Relaxed structures: TiO2

In TiO2, one Ti atom in 8 was replaced by Se, Re or Ir. All runs used one cell of 24 atoms, in which the atoms and the lattice relaxed.

Se substituting for Ti in TiO2 (Pnma), 1 in 8, relaxed in HSE06:
24
Lattice="-0.069 3.006 4.9254 -0.069 -3.006 4.9254 9.5334 0 -0.1321" pbc="T T T"
O 0.375 -0.612 1
O 5.054 -0.789 1.404
O 2.518 0.752 1.664
Ti 6.002 0.752 2.064
Ti 3.442 -0.795 2.73
O 6.876 -0.7 3.117
O 4.446 0.752 3.271
O 8.91 -2.255 3.745
O 9.151 0.752 3.983
O 2.272 -0.52 4.109
O 2.272 2.023 4.109
Ti 8.095 -0.792 4.508
Ti 8.095 2.295 4.508
Ti 1.365 0.752 5.067
Se 1.224 -2.255 5.351
O 7.225 -2.255 5.564
O 7.248 0.752 5.617
O 0.306 -0.891 5.926
O 4.985 -0.714 6.329
O 2.452 0.752 6.663
Ti 5.999 0.752 6.937
Ti 3.373 -0.708 7.656
O 6.808 -0.803 8.042
O 4.324 0.752 8.337

Se substituting for Ti in TiO2 (Pnma), 1 in 8, relaxed in PBEsol:
24
Lattice="-0.065 2.9927 4.9087 -0.065 -2.9927 4.9087 9.5032 0 -0.1243" pbc="T T T"
O 5.006 -0.78 1.376
O 2.51 0.748 1.699
Ti 5.98 0.748 2.021
Ti 3.44 -0.786 2.754
O 6.869 -0.708 3.068
O 4.451 0.748 3.306
O 8.948 -2.245 3.715
O 9.141 0.748 3.92
O 2.273 -0.537 4.16
O 2.273 2.034 4.16
Ti 8.088 -0.779 4.47
Ti 8.088 2.276 4.47
Ti 1.329 0.748 5.12
Se 1.229 -2.245 5.314
O 7.201 -2.245 5.516
O 7.225 0.748 5.558
O 0.277 -0.861 5.919
O 0.277 2.357 5.919
O 4.941 -0.717 6.284
O 2.423 0.748 6.701
Ti 5.971 0.748 6.897
Ti 3.375 -0.71 7.663
O 6.804 -0.789 7.977
O 4.357 0.748 8.331

Se substituting for Ti in TiO2 (Pnma), 1 in 8, relaxed in r2SCAN:
24
Lattice="-0.0713 3.0089 4.9071 -0.0713 -3.0089 4.9071 9.5265 0 -0.1362" pbc="T T T"
O 0.335 -0.623 1.028
O 5.001 -0.786 1.357
O 2.483 0.752 1.748
Ti 5.984 0.752 1.969
Ti 3.45 -0.792 2.79
O 6.89 -0.706 3.016
O 4.477 0.752 3.294
O 8.951 -2.257 3.676
O 9.176 0.752 3.918
O 2.302 -0.527 4.193
O 2.302 2.031 4.193
Ti 8.1 -0.786 4.416
Ti 8.1 2.291 4.416
Ti 1.349 0.752 5.135
Se 1.21 -2.257 5.383
O 7.198 -2.257 5.462
O 7.219 0.752 5.507
O 0.264 -0.881 5.935
O 4.93 -0.718 6.264
O 2.413 0.752 6.735
Ti 5.974 0.752 6.842
Ti 3.379 -0.713 7.697
O 6.819 -0.799 7.923
O 4.372 0.752 8.334

Se substituting for Ti in TiO2 (Pnma), 1 in 8, relaxed in r2SCAN+rVV10:
24
Lattice="-0.0662 3.0009 4.8558 -0.0662 -3.0009 4.8558 9.425 0 -0.1263" pbc="T T T"
O 0.283 -0.625 1.044
O 4.891 -0.781 1.313
O 2.409 0.75 1.841
Ti 5.904 0.75 1.87
Ti 3.428 -0.786 2.839
O 6.849 -0.708 2.885
O 4.477 0.75 3.298
O 8.918 -2.251 3.591
O 9.131 0.75 3.842
Ti 8.035 -0.781 4.297
O 2.329 -0.529 4.275
O 2.329 2.029 4.275
Ti 8.035 2.282 4.297
Ti 1.328 0.75 5.175
O 7.101 -2.251 5.312
Se 1.193 -2.251 5.38
O 7.117 0.75 5.351
O 0.217 -0.875 5.9
O 4.824 -0.72 6.169
Ti 5.899 0.75 6.707
O 2.347 0.75 6.79
O 6.783 -0.792 7.741
Ti 3.362 -0.714 7.695
O 4.39 0.75 8.278

Re substituting for Ti in TiO2 (Pnma), 1 in 8, spin-polarized, relaxed in HSE06:
24
Lattice="0.0254 2.9703 4.8767 0.0254 -2.9703 4.8767 9.5053 0 0.0491" pbc="T T T"
O 5.096 -0.74 1.495
O 2.647 0.743 1.713
Ti 6.09 0.743 2.149
Ti 3.479 -0.72 2.757
O 6.965 -0.75 3.19
O 4.47 0.743 3.441
O 9.227 -2.228 3.934
O 9.191 0.743 3.939
O 2.225 -0.683 4.173
O 2.225 2.168 4.173
Ti 8.201 -0.716 4.597
Ti 8.201 2.201 4.597
Re 1.335 -2.228 5.117
Ti 1.321 0.743 5.282
O 7.339 -2.228 5.626
O 7.322 0.743 5.614
O 0.285 -0.713 5.876
O 0.285 2.198 5.876
O 5.121 -0.745 6.371
O 2.586 0.743 6.645
Ti 6.079 0.743 7.063
Ti 3.504 -0.765 7.633
O 6.99 -0.736 8.067
O 4.486 0.743 8.301

Re substituting for Ti in TiO2 (Pnma), 1 in 8, spin-polarized, relaxed in PBEsol:
24
Lattice="0.0206 2.954 4.8756 0.0206 -2.954 4.8756 9.504 0 0.0396" pbc="T T T"
O 5.072 -0.736 1.462
O 2.611 0.738 1.721
Ti 6.081 0.738 2.121
Ti 3.489 -0.725 2.771
O 6.968 -0.745 3.159
O 4.482 0.738 3.455
O 9.257 -2.215 3.912
O 9.22 0.738 3.918
O 2.203 -0.715 4.182
O 2.203 2.192 4.182
Ti 8.202 -0.714 4.571
Ti 8.202 2.191 4.571
Re 1.323 -2.215 5.153
Ti 1.312 0.738 5.295
O 7.33 -2.215 5.593
O 7.316 0.738 5.585
O 0.257 -0.724 5.908
O 0.257 2.201 5.908
O 5.092 -0.741 6.338
O 2.592 0.738 6.646
Ti 6.067 0.738 7.033
Ti 3.51 -0.752 7.647
O 6.988 -0.732 8.034
O 4.504 0.738 8.325

Re substituting for Ti in TiO2 (Pnma), 1 in 8, spin-polarized, relaxed in r2SCAN:
24
Lattice="0.0206 2.9747 4.8678 0.0206 -2.9747 4.8678 9.4971 0 0.0396" pbc="T T T"
O 5.046 -0.74 1.45
O 2.603 0.744 1.791
Ti 6.072 0.744 2.062
Ti 3.484 -0.724 2.824
O 6.983 -0.751 3.09
O 4.506 0.744 3.463
O 9.265 -2.231 3.895
O 9.226 0.744 3.893
O 2.238 -0.697 4.249
O 2.238 2.184 4.249
Ti 8.199 -0.718 4.507
Ti 8.199 2.205 4.507
Re 1.324 -2.231 5.177
Ti 1.3 0.744 5.35
O 7.303 -2.231 5.522
O 7.287 0.744 5.513
O 0.238 -0.72 5.898
O 0.238 2.207 5.898
O 5.066 -0.747 6.318
O 2.556 0.744 6.717
Ti 6.058 0.744 6.964
Ti 3.505 -0.763 7.692
O 7.004 -0.736 7.958
O 4.521 0.744 8.316

Re substituting for Ti in TiO2 (Pnma), 1 in 8, spin-polarized, relaxed in r2SCAN+rVV10:
24
Lattice="0.0181 2.9686 4.8264 0.0181 -2.9686 4.8264 9.404 0 0.0348" pbc="T T T"
O 4.944 -0.739 1.406
O 2.545 0.742 1.871
Ti 5.998 0.742 1.972
Ti 3.462 -0.723 2.869
O 6.944 -0.748 2.965
O 4.513 0.742 3.461
O 9.219 -2.226 3.826
O 9.187 0.742 3.828
O 2.246 -0.693 4.31
O 2.246 2.177 4.31
Ti 8.131 -0.717 4.396
Ti 8.131 2.202 4.396
Re 1.298 -2.226 5.196
O 7.199 -2.226 5.376
Ti 1.267 0.742 5.374
O 7.183 0.742 5.368
O 0.182 -0.719 5.875
O 0.182 2.203 5.875
O 4.963 -0.745 6.232
O 2.494 0.742 6.759
Ti 5.984 0.742 6.83
Ti 3.48 -0.761 7.695
O 6.962 -0.736 7.792
O 4.523 0.742 8.272

Ir substituting for Ti in TiO2 (Pnma), 1 in 8, spin-polarized, relaxed in HSE06:
24
Lattice="0.007 2.9679 4.8708 0.007 -2.9679 4.8708 9.4717 0 0.0137" pbc="T T T"
O 5.067 -0.744 1.47
O 2.609 0.742 1.675
Ti 6.056 0.742 2.115
Ti 3.444 -0.732 2.748
O 6.935 -0.75 3.161
O 4.432 0.742 3.407
O 9.21 -2.226 3.907
O 9.144 0.742 3.901
O 2.196 -0.681 4.147
O 2.196 2.165 4.147
Ti 8.164 -0.711 4.582
Ti 8.164 2.195 4.582
Ir 1.32 -2.226 5.088
Ti 1.288 0.742 5.269
O 7.289 -2.226 5.587
O 7.287 0.742 5.589
O 0.262 -0.712 5.876
O 0.262 2.196 5.876
O 5.074 -0.74 6.34
O 2.56 0.742 6.625
Ti 6.032 0.742 7.037
Ti 3.451 -0.752 7.618
O 6.942 -0.734 8.032
O 4.443 0.742 8.285

Ir substituting for Ti in TiO2 (Pnma), 1 in 8, spin-polarized, relaxed in PBEsol:
24
Lattice="0.0184 2.9544 4.8639 0.0184 -2.9544 4.8639 9.4523 0 0.036" pbc="T T T"
O 5.027 -0.74 1.447
O 2.578 0.739 1.741
Ti 6.045 0.739 2.07
Ti 3.457 -0.728 2.802
O 6.95 -0.746 3.107
O 4.463 0.739 3.446
O 9.25 -2.216 3.887
O 9.188 0.739 3.886
O 2.212 -0.687 4.216
O 2.212 2.164 4.216
Ti 8.17 -0.707 4.531
Ti 8.17 2.184 4.531
Ir 1.317 -2.216 5.14
Ti 1.282 0.739 5.34
O 7.27 -2.216 5.524
O 7.269 0.739 5.531
O 0.22 -0.716 5.905
O 0.22 2.194 5.905
O 5.046 -0.738 6.311
O 2.559 0.739 6.687
Ti 6.029 0.739 6.991
Ti 3.475 -0.749 7.666
O 6.969 -0.731 7.97
O 4.49 0.739 8.316

Ir substituting for Ti in TiO2 (Pnma), 1 in 8, spin-polarized, relaxed in r2SCAN:
24
Lattice="0.0081 2.9735 4.8605 0.0081 -2.9735 4.8605 9.4659 0 0.016" pbc="T T T"
O 5.019 -0.745 1.431
O 2.574 0.743 1.765
Ti 6.044 0.743 2.028
Ti 3.456 -0.734 2.826
O 6.961 -0.751 3.062
O 4.477 0.743 3.438
O 9.254 -2.23 3.869
O 9.188 0.743 3.858
O 2.221 -0.682 4.235
O 2.221 2.169 4.235
Ti 8.171 -0.712 4.488
Ti 8.171 2.199 4.488
Ir 1.313 -2.23 5.149
Ti 1.272 0.743 5.354
O 7.26 -2.23 5.482
O 7.257 0.743 5.486
O 0.21 -0.715 5.897
O 0.21 2.202 5.897
O 5.027 -0.742 6.291
O 2.534 0.743 6.713
Ti 6.022 0.743 6.937
Ti 3.465 -0.753 7.687
O 6.969 -0.735 7.922
O 4.49 0.743 8.305

Ir substituting for Ti in TiO2 (Pnma), 1 in 8, spin-polarized, relaxed in r2SCAN+rVV10:
24
Lattice="0.0056 2.9667 4.8174 0.0056 -2.9667 4.8174 9.3684 0 0.0111" pbc="T T T"
O 4.913 -0.743 1.384
O 2.513 0.742 1.848
Ti 5.967 0.742 1.934
Ti 3.434 -0.733 2.874
O 6.919 -0.748 2.931
O 4.483 0.742 3.435
O 9.206 -2.225 3.799
O 9.147 0.742 3.792
O 2.229 -0.676 4.3
O 2.229 2.16 4.3
Ti 8.1 -0.712 4.37
Ti 8.1 2.195 4.37
Ir 1.288 -2.225 5.169
O 7.153 -2.225 5.329
O 7.147 0.742 5.333
Ti 1.237 0.742 5.382
O 0.151 -0.714 5.872
O 0.151 2.198 5.872
O 4.919 -0.74 6.202
O 2.47 0.742 6.76
Ti 5.946 0.742 6.795
Ti 3.44 -0.75 7.692
O 6.924 -0.735 7.749
O 4.492 0.742 8.259
